Relaxed structures: CoGa

A uniaxial stress strained CoGa along [001]. Positive strain is tensile. The atoms and the rest of the lattice relaxed, so that the only stress is the imposed one.

CoGa (Pm-3m), -1% uniaxial strain along [001], relaxed in r2SCAN (our DFT code):
{"group": "P4/mmm", "cell": {"a": 2.855, "c": 2.816}, "sites": [["Co", "1a", 0, 0, 0], ["Ga", "1d", 0.5, 0.5, 0.5]]}

CoGa (Pm-3m), -1% uniaxial strain along [001], relaxed in PBEsol (GPAW):
{"group": "P4/mmm", "cell": {"a": 2.866, "c": 2.826}, "sites": [["Co", "1a", 0, 0, 0], ["Ga", "1d", 0.5, 0.5, 0.5]]}

CoGa (Pm-3m), -1% uniaxial strain along [001], relaxed in SG4 (VASP):
{"group": "P4/mmm", "cell": {"a": 2.853, "c": 2.814}, "sites": [["Co", "1a", 0, 0, 0], ["Ga", "1d", 0.5, 0.5, 0.5]]}

CoGa (Pm-3m), -1% uniaxial strain along [001], relaxed in LAK (VASP):
{"group": "P4/mmm", "cell": {"a": 2.894, "c": 2.854}, "sites": [["Co", "1a", 0, 0, 0], ["Ga", "1d", 0.5, 0.5, 0.5]]}

CoGa (Pm-3m), -1% uniaxial strain along [001], relaxed in HSE06 (our DFT code):
{"group": "P4/mmm", "cell": {"a": 2.847, "c": 2.81}, "sites": [["Co", "1a", 0, 0, 0], ["Ga", "1d", 0.5, 0.5, 0.5]]}

CoGa (Pm-3m), -1% uniaxial strain along [001], relaxed in LDA (CP2K):
{"group": "P4/mmm", "cell": {"a": 2.83, "c": 2.79}, "sites": [["Co", "1a", 0, 0, 0], ["Ga", "1d", 0.5, 0.5, 0.5]]}

CoGa (Pm-3m), +1% uniaxial strain along [001], relaxed in r2SCAN (our DFT code):
{"group": "P4/mmm", "cell": {"a": 2.832, "c": 2.872}, "sites": [["Co", "1a", 0, 0, 0], ["Ga", "1d", 0.5, 0.5, 0.5]]}

CoGa (Pm-3m), +1% uniaxial strain along [001], relaxed in PBEsol (GPAW):
{"group": "P4/mmm", "cell": {"a": 2.842, "c": 2.883}, "sites": [["Co", "1a", 0, 0, 0], ["Ga", "1d", 0.5, 0.5, 0.5]]}

CoGa (Pm-3m), +1% uniaxial strain along [001], relaxed in SG4 (VASP):
{"group": "P4/mmm", "cell": {"a": 2.83, "c": 2.87}, "sites": [["Co", "1a", 0, 0, 0], ["Ga", "1d", 0.5, 0.5, 0.5]]}

CoGa (Pm-3m), +1% uniaxial strain along [001], relaxed in LAK (VASP):
{"group": "P4/mmm", "cell": {"a": 2.871, "c": 2.912}, "sites": [["Co", "1a", 0, 0, 0], ["Ga", "1d", 0.5, 0.5, 0.5]]}

CoGa (Pm-3m), +1% uniaxial strain along [001], relaxed in HSE06 (our DFT code):
{"group": "P4/mmm", "cell": {"a": 2.829, "c": 2.866}, "sites": [["Co", "1a", 0, 0, 0], ["Ga", "1d", 0.5, 0.5, 0.5]]}

CoGa (Pm-3m), +1% uniaxial strain along [001], relaxed in LDA (CP2K):
{"group": "P4/mmm", "cell": {"a": 2.806, "c": 2.847}, "sites": [["Co", "1a", 0, 0, 0], ["Ga", "1d", 0.5, 0.5, 0.5]]}

CoGa (Pm-3m), +2% uniaxial strain along [001], relaxed in r2SCAN (our DFT code):
{"group": "P4/mmm", "cell": {"a": 2.82, "c": 2.901}, "sites": [["Co", "1a", 0, 0, 0], ["Ga", "1d", 0.5, 0.5, 0.5]]}

CoGa (Pm-3m), +2% uniaxial strain along [001], relaxed in PBEsol (GPAW):
{"group": "P4/mmm", "cell": {"a": 2.829, "c": 2.911}, "sites": [["Co", "1a", 0, 0, 0], ["Ga", "1d", 0.5, 0.5, 0.5]]}

CoGa (Pm-3m), +2% uniaxial strain along [001], relaxed in SG4 (VASP):
{"group": "P4/mmm", "cell": {"a": 2.818, "c": 2.899}, "sites": [["Co", "1a", 0, 0, 0], ["Ga", "1d", 0.5, 0.5, 0.5]]}

CoGa (Pm-3m), +2% uniaxial strain along [001], relaxed in LDA (Quantum ESPRESSO):
{"group": "P4/mmm", "cell": {"a": 2.783, "c": 2.864}, "sites": [["Co", "1a", 0, 0, 0], ["Ga", "1d", 0.5, 0.5, 0.5]]}

CoGa (Pm-3m), +2% uniaxial strain along [001], relaxed in LAK (VASP):
{"group": "P4/mmm", "cell": {"a": 2.859, "c": 2.94}, "sites": [["Co", "1a", 0, 0, 0], ["Ga", "1d", 0.5, 0.5, 0.5]]}

CoGa (Pm-3m), +2% uniaxial strain along [001], relaxed in HSE06 (our DFT code):
{"group": "P4/mmm", "cell": {"a": 2.819, "c": 2.895}, "sites": [["Co", "1a", 0, 0, 0], ["Ga", "1d", 0.5, 0.5, 0.5]]}

CoGa (Pm-3m), +2% uniaxial strain along [001], other dimensions held, relaxed in r2SCAN (our DFT code):
{"group": "P4/mmm", "cell": {"a": 2.844, "c": 2.901}, "sites": [["Co", "1a", 0, 0, 0], ["Ga", "1d", 0.5, 0.5, 0.5]]}

CoGa (Pm-3m), +2% uniaxial strain along [001], other dimensions held, relaxed in PBEsol (GPAW):
{"group": "P4/mmm", "cell": {"a": 2.854, "c": 2.911}, "sites": [["Co", "1a", 0, 0, 0], ["Ga", "1d", 0.5, 0.5, 0.5]]}

CoGa (Pm-3m), +2% uniaxial strain along [001], other dimensions held, relaxed in SG4 (VASP):
{"group": "P4/mmm", "cell": {"a": 2.842, "c": 2.899}, "sites": [["Co", "1a", 0, 0, 0], ["Ga", "1d", 0.5, 0.5, 0.5]]}

CoGa (Pm-3m), +2% uniaxial strain along [001], other dimensions held, relaxed in LAK (VASP):
{"group": "P4/mmm", "cell": {"a": 2.883, "c": 2.94}, "sites": [["Co", "1a", 0, 0, 0], ["Ga", "1d", 0.5, 0.5, 0.5]]}

CoGa (Pm-3m), +2% uniaxial strain along [001], other dimensions held, relaxed in HSE06 (our DFT code):
{"group": "P4/mmm", "cell": {"a": 2.838, "c": 2.895}, "sites": [["Co", "1a", 0, 0, 0], ["Ga", "1d", 0.5, 0.5, 0.5]]}

CoGa (Pm-3m), +2% uniaxial strain along [001], other dimensions held, relaxed in LDA (CP2K):
{"group": "P4/mmm", "cell": {"a": 2.818, "c": 2.875}, "sites": [["Co", "1a", 0, 0, 0], ["Ga", "1d", 0.5, 0.5, 0.5]]}
